Ca3BrCl5 (Amm2)

Ca3BrCl5 was derived from BaBr2 (P-62m) by replacing 83.3% of the Br by Cl in an ordered pattern, then replacing Ba by Ca.

Structure relaxed by r2SCAN in our DFT code. Also run on that structure: the hybrid HSE06 (VASP). Relaxed separately: PBEsol (our DFT code) and the machine-learned potential PET-OMat-S.

Computing times, on virtual CPUs of a shared AMD EPYC server
Method | k-points | One run
r2SCAN (our DFT code) | 4×4×5 | 36 s on 1 CPU
PBEsol (our DFT code) | 4×4×5 | 24 s on 1 CPU
MS2 (VASP) | 4×4×5 | not given
DD-RSH-CAM (our DFT code) | 2×2×3 | 58 s on 1 CPU
HSE06 (VASP) | 3×3×4 | not given
HSE06+BSE (VASP) | 3×3×5 | not given
PET-OMat-S | n/a | under 1 s on 1 CPU
One run is the wall time to compute the 9-atom cell from scratch, at fixed geometry with those k-points, plus any analysis of its bands, orbitals and charges, which differs between methods. One run of DD-RSH-CAM (our DFT code) leaves out the run for its permittivity. Semilocal runs correct the energies, forces and stresses of HSE06 (VASP) for a coarse k-mesh, and a single run's time leaves them out. The time of a method with +BSE in its name includes its semilocal bands and screening, but not the run whose gap it borrows.

The formation energy's elemental references include the Br2 molecule. The HSE06 k-mesh is coarse, which can put its gap about 0.05 eV off.

The crystal is orthorhombic (Amm2). Its primitive cell in fractional coordinates:
a, b, c = 7.38, 7.38, 4.354 Å; α, β, γ = 90°, 90°, 110.78°
Cl 0.3611 0.9312 0
Cl 0.6042 0.6042 0
Cl 0.9312 0.3611 0
Cl 0.7385 0.0057 0.5
Cl 0.0057 0.7385 0.5
Br 0.2736 0.2736 0.5
Ca 0.9995 0.9995 0
Ca 0.3768 0.7094 0.5
Ca 0.7094 0.3768 0.5

Property | r2SCAN | HSE06 | PBEsol | PET-OMat-S
Band gap (eV) | 5.28 | 6.20 | 4.62 | n/a
Formation energy (eV/atom) | −2.622 | n/a | −2.373 | −2.436
Volume per atom (Å³) | 24.64 | n/a | 23.66 | 25.40
Mean static permittivity | 10.5 | n/a | 10.8 | n/a
Bulk modulus (GPa) | n/a | n/a | 34 | 29
Harmonic-mean electron mass (m_e) | 0.993 | 0.872 | 0.916 | n/a
Long-wavelength refractive index | 1.78 | n/a | 1.88 | n/a

In r2SCAN the valence edge is mainly Cl p and Br p; the conduction edge is mainly Ca d. The hybrid DD-RSH-CAM in our DFT code disagrees on the band gap, giving 7.89 eV. Excitons were added by the Bethe-Salpeter equation (HSE06+BSE, in VASP), on PBEsol bands moved rigidly to the gap of HSE06. In tests, such excitons' binding energies lay up to 35% above those of published calculations. The ions are held still. In a polar crystal their screening weakens the real binding, at times severalfold if it is well under 1 eV. The equation's k-mesh and limited bands can put its refractive index 5% off, or 10% near the absorption edge. HSE06's gap is often 1 to 3 eV too narrow in a wide-gap crystal, and about 1 eV in a thin film, which puts the excitons too low by as much, and an index up to 15% too high. In HSE06+BSE, the lowest direct exciton's binding energy is 0.92 eV and the mean refractive index at 589 nm is 1.99. The binding energy counts from the smallest direct gap, and that exciton is dark or weak.

At 0 K, r2SCAN finds no imaginary vibration at the zone centre.